Relaxed structures: Y4Ag3Ga

One point defect at a time was put into Y4Ag3Ga: Ag-on-Y antisite (next to 5 Ag and 3 Ga); Y vacancy (next to 7 Ag and 1 Ga); Ag vacancy (site 1 of 2). The perfect cell has 32 atoms. Its lattice was held, and the atoms relaxed.

Y4Ag3Ga (R-3m), relaxed in r2SCAN:
{"group": "R-3m", "cell": {"a": 5.104, "c": 25.138}, "sites": [["Ag", "3a", 0, 0, 0], ["Ag", "6c", 0, 0, 0.2514], ["Ga", "3b", 0, 0, 0.5], ["Y", "6c", 0, 0, 0.1261], ["Y", "6c", 0, 0, 0.3761]]}

Y4Ag3Ga (R-3m), relaxed in PBEsol:
{"group": "R-3m", "cell": {"a": 5.046, "c": 24.827}, "sites": [["Ag", "3a", 0, 0, 0], ["Ag", "6c", 0, 0, 0.2501], ["Ga", "3b", 0, 0, 0.5], ["Y", "6c", 0, 0, 0.1258], ["Y", "6c", 0, 0, 0.3758]]}

Y4Ag3Ga (R-3m), relaxed in r2SCAN+D3(BJ):
{"group": "R-3m", "cell": {"a": 5.07, "c": 24.981}, "sites": [["Ag", "3a", 0, 0, 0], ["Ag", "6c", 0, 0, 0.2513], ["Ga", "3b", 0, 0, 0.5], ["Y", "6c", 0, 0, 0.1261], ["Y", "6c", 0, 0, 0.376]]}

A neutral Ag-on-Y antisite (next to 5 Ag and 3 Ga) in Y4Ag3Ga (R-3m), 32-atom cell, relaxed in r2SCAN:
{"group": "R3m", "cell": {"a": 10.208, "c": 25.138}, "sites": [["Ag", "3a", 0, 0, 0.2442], ["Ag", "3a", 0, 0, 0.495], ["Ag", "3a", 0, 0, 0.6211], ["Ag", "3a", 0, 0, 0.7448], ["Ag", "9b", 0.1689, 0.3378, 0.0875], ["Ag", "9b", 0.1715, 0.343, 0.5821], ["Ag", "9b", 0.1718, 0.3436, 0.8353], ["Ga", "3a", 0, 0, 0.9992], ["Ga", "9b", 0.1713, 0.3426, 0.3339], ["Y", "3a", 0, 0, 0.123], ["Y", "3a", 0, 0, 0.3742], ["Y", "3a", 0, 0, 0.8745], ["Y", "9b", 0.0091, 0.5046, 0.3713], ["Y", "9b", 0.168, 0.336, 0.9605], ["Y", "9b", 0.1684, 0.3368, 0.4573], ["Y", "9b", 0.1733, 0.3466, 0.2134]]}

A neutral Ag-on-Y antisite (next to 5 Ag and 3 Ga) in Y4Ag3Ga (R-3m), 32-atom cell, relaxed in PBEsol:
{"group": "R3m", "cell": {"a": 10.093, "c": 24.827}, "sites": [["Ag", "3a", 0, 0, 0.2444], ["Ag", "3a", 0, 0, 0.4944], ["Ag", "3a", 0, 0, 0.6208], ["Ag", "3a", 0, 0, 0.7411], ["Ag", "9b", 0.1696, 0.3391, 0.0867], ["Ag", "9b", 0.1706, 0.3411, 0.5838], ["Ag", "9b", 0.172, 0.3441, 0.8359], ["Ga", "3a", 0, 0, 0.9987], ["Ga", "9b", 0.1741, 0.3481, 0.3335], ["Y", "3a", 0, 0, 0.1233], ["Y", "3a", 0, 0, 0.3736], ["Y", "3a", 0, 0, 0.8744], ["Y", "9b", 0.0058, 0.5029, 0.3725], ["Y", "9b", 0.1685, 0.337, 0.9604], ["Y", "9b", 0.169, 0.3381, 0.4575], ["Y", "9b", 0.1737, 0.3473, 0.2128]]}

A neutral Ag-on-Y antisite (next to 5 Ag and 3 Ga) in Y4Ag3Ga (R-3m), 32-atom cell, relaxed in r2SCAN+D3(BJ):
{"group": "R3m", "cell": {"a": 10.139, "c": 24.981}, "sites": [["Ag", "3a", 0, 0, 0.244], ["Ag", "3a", 0, 0, 0.4949], ["Ag", "3a", 0, 0, 0.6206], ["Ag", "3a", 0, 0, 0.7428], ["Ag", "9b", 0.1693, 0.3386, 0.0876], ["Ag", "9b", 0.1711, 0.3422, 0.5826], ["Ag", "9b", 0.172, 0.3441, 0.8355], ["Ga", "3a", 0, 0, 0.9988], ["Ga", "9b", 0.1723, 0.3446, 0.3339], ["Y", "3a", 0, 0, 0.1229], ["Y", "3a", 0, 0, 0.3739], ["Y", "3a", 0, 0, 0.8743], ["Y", "9b", 0.0074, 0.5037, 0.3717], ["Y", "9b", 0.1682, 0.3364, 0.9606], ["Y", "9b", 0.1688, 0.3377, 0.4574], ["Y", "9b", 0.1732, 0.3465, 0.2133]]}

A neutral Y vacancy (next to 7 Ag and 1 Ga) in Y4Ag3Ga (R-3m), 32-atom cell, relaxed in r2SCAN:
{"group": "R3m", "cell": {"a": 10.208, "c": 25.138}, "sites": [["Ag", "3a", 0, 0, 0.2396], ["Ag", "3a", 0, 0, 0.748], ["Ag", "3a", 0, 0, 0.994], ["Ag", "9b", 0.0065, 0.5032, 0.7521], ["Ag", "9b", 0.1724, 0.3449, 0.5862], ["Ag", "9b", 0.1768, 0.3536, 0.3323], ["Ga", "3a", 0, 0, 0.4981], ["Ga", "9b", 0.0004, 0.5002, 0.502], ["Y", "3a", 0, 0, 0.1234], ["Y", "3a", 0, 0, 0.6235], ["Y", "3a", 0, 0, 0.8736], ["Y", "9b", 0.0106, 0.5053, 0.123], ["Y", "9b", 0.1678, 0.3357, 0.7099], ["Y", "9b", 0.1684, 0.3368, 0.2075], ["Y", "9b", 0.176, 0.3519, 0.9618]]}

A neutral Y vacancy (next to 7 Ag and 1 Ga) in Y4Ag3Ga (R-3m), 32-atom cell, relaxed in PBEsol:
{"group": "R3m", "cell": {"a": 10.093, "c": 24.827}, "sites": [["Ag", "3a", 0, 0, 0.2372], ["Ag", "3a", 0, 0, 0.7471], ["Ag", "3a", 0, 0, 0.9925], ["Ag", "9b", 0.0016, 0.5008, 0.7533], ["Ag", "9b", 0.1739, 0.3479, 0.5856], ["Ag", "9b", 0.1777, 0.3554, 0.3331], ["Ga", "3a", 0, 0, 0.4947], ["Ga", "9b", 0.1677, 0.3353, 0.8361], ["Y", "3a", 0, 0, 0.1219], ["Y", "3a", 0, 0, 0.6225], ["Y", "3a", 0, 0, 0.8731], ["Y", "9b", 0.0065, 0.5033, 0.1234], ["Y", "9b", 0.1686, 0.3372, 0.7097], ["Y", "9b", 0.1691, 0.3382, 0.2081], ["Y", "9b", 0.1774, 0.3548, 0.9624]]}

A neutral Y vacancy (next to 7 Ag and 1 Ga) in Y4Ag3Ga (R-3m), 32-atom cell, relaxed in r2SCAN+D3(BJ):
{"group": "R3m", "cell": {"a": 10.139, "c": 24.981}, "sites": [["Ag", "3a", 0, 0, 0.2387], ["Ag", "3a", 0, 0, 0.7472], ["Ag", "3a", 0, 0, 0.9932], ["Ag", "9b", 0.0013, 0.5007, 0.752], ["Ag", "9b", 0.1731, 0.3461, 0.5864], ["Ag", "9b", 0.1767, 0.3534, 0.3329], ["Ga", "3a", 0, 0, 0.4962], ["Ga", "9b", 0.1671, 0.3342, 0.8357], ["Y", "3a", 0, 0, 0.1226], ["Y", "3a", 0, 0, 0.623], ["Y", "3a", 0, 0, 0.8734], ["Y", "9b", 0.0083, 0.5041, 0.1234], ["Y", "9b", 0.1684, 0.3368, 0.71], ["Y", "9b", 0.1688, 0.3376, 0.2075], ["Y", "9b", 0.1767, 0.3535, 0.962]]}

A neutral Ag vacancy (site 1 of 2) in Y4Ag3Ga (R-3m), 32-atom cell, relaxed in r2SCAN:
{"group": "R-3m", "cell": {"a": 10.208, "c": 25.138}, "sites": [["Ag", "6c", 0, 0, 0.2527], ["Ag", "9e", 0, 0.5, 0], ["Ag", "18h", 0.0027, 0.5014, 0.2501], ["Ga", "3b", 0, 0, 0.5], ["Ga", "9d", 0, 0.5, 0.5], ["Y", "6c", 0, 0, 0.1256], ["Y", "6c", 0, 0, 0.3757], ["Y", "18h", 0.001, 0.5005, 0.8744], ["Y", "18h", 0.0027, 0.5014, 0.6242]]}

A neutral Ag vacancy (site 1 of 2) in Y4Ag3Ga (R-3m), 32-atom cell, relaxed in PBEsol:
{"group": "R-3m", "cell": {"a": 10.093, "c": 24.827}, "sites": [["Ag", "6c", 0, 0, 0.2508], ["Ag", "9e", 0, 0.5, 0], ["Ag", "18h", 0.0034, 0.5017, 0.2488], ["Ga", "3b", 0, 0, 0.5], ["Ga", "9d", 0, 0.5, 0.5], ["Y", "6c", 0, 0, 0.1246], ["Y", "6c", 0, 0, 0.3752], ["Y", "18h", 0.0015, 0.5008, 0.8747], ["Y", "18h", 0.0035, 0.5017, 0.6245]]}

A neutral Ag vacancy (site 1 of 2) in Y4Ag3Ga (R-3m), 32-atom cell, relaxed in r2SCAN+D3(BJ):
{"group": "R-3m", "cell": {"a": 10.139, "c": 24.981}, "sites": [["Ag", "6c", 0, 0, 0.2525], ["Ag", "9e", 0, 0.5, 0], ["Ag", "18h", 0.0032, 0.5016, 0.2499], ["Ga", "3b", 0, 0, 0.5], ["Ga", "9d", 0, 0.5, 0.5], ["Y", "6c", 0, 0, 0.1252], ["Y", "6c", 0, 0, 0.3756], ["Y", "18h", 0.0013, 0.5007, 0.8745], ["Y", "18h", 0.0038, 0.5019, 0.6244]]}
